Orthorhombic Li4Cr2O5 from first principles

The starting structure is that of Na4Mn2O5 (Fddd), with Mn replaced by Cr, and Na replaced by Li.

Method
VASP relaxed the atoms and the lattice in PBE+U, with PBE PAW potentials (Li_sv, O, Cr_pv), a 520 eV cutoff, Gaussian smearing of 0.05 eV, U = 3.7 eV on Cr d and 5×5×5 k-points along the computed cell's own vectors. r2SCAN was run once at that geometry, with no U, from the same starting spins. Its potential for Cr has the 3p shell in the core. The spins are collinear and spin–orbit coupling is left out, so no moment has an orbital part. An atom's moment is the part within a sphere round it, so the atoms' moments needn't add up to the cell's. In a test, such moments on V to Ni lay typically 0.2 to 0.4 μB from measured ordered moments. In a test, a search of spin orders like the one below ended with antiparallel spins for three in four known antiferromagnets, and with parallel ones for seven in eight ferromagnets.

Computing times, on virtual CPUs of a shared server
Method | k-points | Work | Runs | Total CPU time
PBE+U (VASP) | 5×5×5 | 1 cell of 22 atoms, relaxed | 6 | 90 min
r2SCAN (VASP) | 5×5×5 | 1 cell of 22 atoms, fixed geometry | 1 | 41 min
A total includes any relaxation, mostly from another method's geometry, and further runs for band edges, spin states, other properties or references, whose cells and meshes can differ.

A machine-learned potential finds that the relaxed structure, once disturbed, distorts and gains about 13 meV per atom or more. The PBE+U formation energy is against the pure elements, each relaxed by the same method but with no U on Cr. It includes the fitted corrections of Wang et al. (2021) that the Materials Project uses: −0.687 eV for each O and −1.999 eV for each Cr. In a test on known compounds, such values lay typically 0.05 eV per atom from measured enthalpies, and over 0.18 in one case of ten. It doesn't show whether the crystal is stable against other compounds.

Structure
The crystal is orthorhombic (Fddd). Its 22-atom cell in extended XYZ format, in Å:
22
Lattice="2.8777 4.2604 0 -2.8777 4.2604 0 2.8777 0 9.0797" pbc="T T T"
Li 4.435 4.179 7.289
Li 2.996 6.309 6.331
Li -1.557 4.179 1.791
Li 1.32 4.342 7.289
Li 2.759 2.212 6.331
Li -0.118 6.309 2.749
Li 0.118 2.212 2.749
Li 1.557 4.342 1.791
O 1.439 2.13 4.54
O 0 4.26 5.886
O 1.439 6.391 1.387
O 1.439 6.391 7.693
O 0 4.26 3.153
O 2.878 4.26 5.927
O 2.878 4.26 3.194
O 1.439 2.13 7.733
O 0 0 0
O 1.439 2.13 1.346
Cr 1.439 4.019 4.54
Cr 0 1.888 0
Cr 0 6.632 0
Cr 1.439 0.242 4.54

Spin moments in μB, in the same order of atoms:
PBE+U: 0.00 0.00 0.00 0.00 0.00 0.00 0.00 0.00 0.00 0.00 0.00 0.00 0.00 0.00 0.00 0.00 0.00 0.00 2.86 2.86 −2.86 −2.86
r2SCAN: 0.00 0.00 0.00 0.00 0.00 0.00 0.00 0.00 0.00 0.00 0.00 0.00 0.00 0.00 0.00 0.00 0.00 0.00 2.75 2.75 −2.75 −2.75

Results
Property | Method and value
Net spin moment of the 22-atom cell | PBE+U gives 0.00 μB, r2SCAN gives 0.00 μB
Formation energy | PBE+U gives −2.196 eV/atom
Volume | PBE+U gives 10.12 Å³ per atom

In PBE+U the state given has antiparallel spins that cancel, and a gap at the computed k-points. Its spins started with sizes of 4 μB on Cr. The crystal was first relaxed from a start with parallel spins, and two other patterns of signs were then tried at that geometry. The lower lay 45 meV per atom of Cr below the first state, so it was relaxed in its turn and is the one given. The first had parallel spins, with a net moment of 12.00 μB for this cell. An order that wasn't tried may lie lower. The relaxation kept the symmetry of the atoms and their starting spins. Any distortions of under 0.02 Å were then averaged out.